Relaxed structures: K2PdF6

In K2PdF6, every K atom was replaced by Na, Rb or Cs. Each began in the structure of K2PdF6, and the atoms and the lattice relaxed within its symmetry.

K2PdF6 (P-3m1), relaxed in BLYP (VASP):
{"group": "P-3m1", "cell": {"a": 5.904, "c": 4.853}, "sites": [["F", "6i", 0.1608, 0.3215, 0.7789], ["K", "2d", "1/3", "2/3", 0.2834], ["Pd", "1a", 0, 0, 0]]}

K2PdF6 (P-3m1), relaxed in r2SCAN+D3(BJ) (our DFT code):
{"group": "P-3m1", "cell": {"a": 5.675, "c": 4.57}, "sites": [["F", "6i", 0.1636, 0.3271, 0.7719], ["K", "2d", "1/3", "2/3", 0.2833], ["Pd", "1a", 0, 0, 0]]}

K2PdF6 (P-3m1), relaxed in vdW-DF2 (SIESTA):
{"group": "P-3m1", "cell": {"a": 5.848, "c": 4.702}, "sites": [["F", "6i", 0.165, 0.3299, 0.7711], ["K", "2d", "1/3", "2/3", 0.2811], ["Pd", "1a", 0, 0, 0]]}

Na2PdF6 (P-3m1), unstable to distortion according to a learned potential, relaxed in r2SCAN (our DFT code):
{"group": "P-3m1", "cell": {"a": 5.483, "c": 4.211}, "sites": [["F", "6i", 0.1719, 0.3439, 0.7633], ["Na", "2d", "1/3", "2/3", 0.2751], ["Pd", "1a", 0, 0, 0]]}

Na2PdF6 (P-3m1), unstable to distortion according to a learned potential, relaxed in PBEsol (our DFT code):
{"group": "P-3m1", "cell": {"a": 5.506, "c": 4.29}, "sites": [["F", "6i", 0.1709, 0.3418, 0.7666], ["Na", "2d", "1/3", "2/3", 0.2596], ["Pd", "1a", 0, 0, 0]]}

Na2PdF6 (P-3m1), unstable to distortion according to a learned potential, relaxed in HSE06 (our DFT code):
{"group": "P-3m1", "cell": {"a": 5.509, "c": 4.359}, "sites": [["F", "6i", 0.1681, 0.3363, 0.7674], ["Na", "2d", "1/3", "2/3", 0.2857], ["Pd", "1a", 0, 0, 0]]}

Na2PdF6 (P-3m1), unstable to distortion according to a learned potential, relaxed in vdW-DF2 (SIESTA):
{"group": "P-3m1", "cell": {"a": 5.641, "c": 4.287}, "sites": [["F", "6i", 0.174, 0.3481, 0.7623], ["Na", "2d", "1/3", "2/3", 0.2637], ["Pd", "1a", 0, 0, 0]]}

Rb2PdF6 (P-3m1), relaxed in PBEsol (our DFT code):
{"group": "P-3m1", "cell": {"a": 5.897, "c": 4.847}, "sites": [["F", "6i", 0.157, 0.3141, 0.7824], ["Pd", "1a", 0, 0, 0], ["Rb", "2d", "1/3", "2/3", 0.284]]}

Rb2PdF6 (P-3m1), relaxed in BLYP (VASP):
{"group": "P-3m1", "cell": {"a": 6.11, "c": 5.066}, "sites": [["F", "6i", 0.155, 0.3101, 0.7862], ["Pd", "1a", 0, 0, 0], ["Rb", "2d", "1/3", "2/3", 0.2866]]}

Rb2PdF6 (P-3m1), relaxed in r2SCAN+D3(BJ) (our DFT code):
{"group": "P-3m1", "cell": {"a": 5.869, "c": 4.746}, "sites": [["F", "6i", 0.1578, 0.3155, 0.778], ["Pd", "1a", 0, 0, 0], ["Rb", "2d", "1/3", "2/3", 0.2892]]}

Rb2PdF6 (P-3m1), relaxed in HSE06 (our DFT code):
{"group": "P-3m1", "cell": {"a": 5.976, "c": 4.931}, "sites": [["F", "6i", 0.1534, 0.3068, 0.7862], ["Pd", "1a", 0, 0, 0], ["Rb", "2d", "1/3", "2/3", 0.2888]]}

Rb2PdF6 (P-3m1), relaxed in vdW-DF2 (SIESTA):
{"group": "P-3m1", "cell": {"a": 6.049, "c": 4.876}, "sites": [["F", "6i", 0.1592, 0.3184, 0.777], ["Pd", "1a", 0, 0, 0], ["Rb", "2d", "1/3", "2/3", 0.2877]]}

Cs2PdF6 (P-3m1), relaxed in r2SCAN (our DFT code):
{"group": "P-3m1", "cell": {"a": 6.193, "c": 5.019}, "sites": [["Cs", "2d", "1/3", "2/3", 0.2951], ["F", "6i", 0.1492, 0.2985, 0.7876], ["Pd", "1a", 0, 0, 0]]}

Cs2PdF6 (P-3m1), relaxed in PBEsol (our DFT code):
{"group": "P-3m1", "cell": {"a": 6.147, "c": 5.056}, "sites": [["Cs", "2d", "1/3", "2/3", 0.2911], ["F", "6i", 0.1504, 0.3008, 0.7897], ["Pd", "1a", 0, 0, 0]]}

Cs2PdF6 (P-3m1), relaxed in HSE06 (our DFT code):
{"group": "P-3m1", "cell": {"a": 6.252, "c": 5.194}, "sites": [["Cs", "2d", "1/3", "2/3", 0.2913], ["F", "6i", 0.1464, 0.2927, 0.7955], ["Pd", "1a", 0, 0, 0]]}

Cs2PdF6 (P-3m1), relaxed in vdW-DF2 (SIESTA):
{"group": "P-3m1", "cell": {"a": 6.322, "c": 5.054}, "sites": [["Cs", "2d", "1/3", "2/3", 0.2916], ["F", "6i", 0.1521, 0.3042, 0.7828], ["Pd", "1a", 0, 0, 0]]}

Rb2PdF6 (P-3m1), held on the lattice of K2PdF6, relaxed in r2SCAN (our DFT code):
{"group": "P-3m1", "cell": {"a": 5.709, "c": 4.616}, "sites": [["F", "6i", 0.1614, 0.3229, 0.7723], ["Pd", "1a", 0, 0, 0], ["Rb", "2d", "1/3", "2/3", 0.2875]]}

Rb2PdF6 (P-3m1), held on the lattice of K2PdF6, relaxed in PBEsol (our DFT code):
{"group": "P-3m1", "cell": {"a": 5.721, "c": 4.674}, "sites": [["F", "6i", 0.1612, 0.3224, 0.7752], ["Pd", "1a", 0, 0, 0], ["Rb", "2d", "1/3", "2/3", 0.2878]]}

Rb2PdF6 (P-3m1), held on the lattice of K2PdF6, relaxed in HSE06 (our DFT code):
{"group": "P-3m1", "cell": {"a": 5.782, "c": 4.744}, "sites": [["F", "6i", 0.158, 0.3159, 0.7788], ["Pd", "1a", 0, 0, 0], ["Rb", "2d", "1/3", "2/3", 0.2927]]}

Rb2PdF6 (P-3m1), held on the lattice of K2PdF6, relaxed in vdW-DF2 (SIESTA):
{"group": "P-3m1", "cell": {"a": 5.848, "c": 4.701}, "sites": [["F", "6i", 0.1635, 0.327, 0.7698], ["Pd", "1a", 0, 0, 0], ["Rb", "2d", "1/3", "2/3", 0.285]]}
